Relaxed structures: HfTaNi2

In HfTaNi2, every Ta atom was replaced by V, Nb or W. Each began in the structure of HfTaNi2, and the atoms and the lattice relaxed within its symmetry.

HfTaNi2 (P4/mmm), unstable to distortion according to a learned potential, relaxed in PBEsol (GPAW):
{"group": "P4/mmm", "cell": {"a": 3.08, "c": 6.266}, "sites": [["Hf", "1d", 0.5, 0.5, 0.5], ["Ni", "2g", 0, 0, 0.2218], ["Ta", "1c", 0.5, 0.5, 0]]}
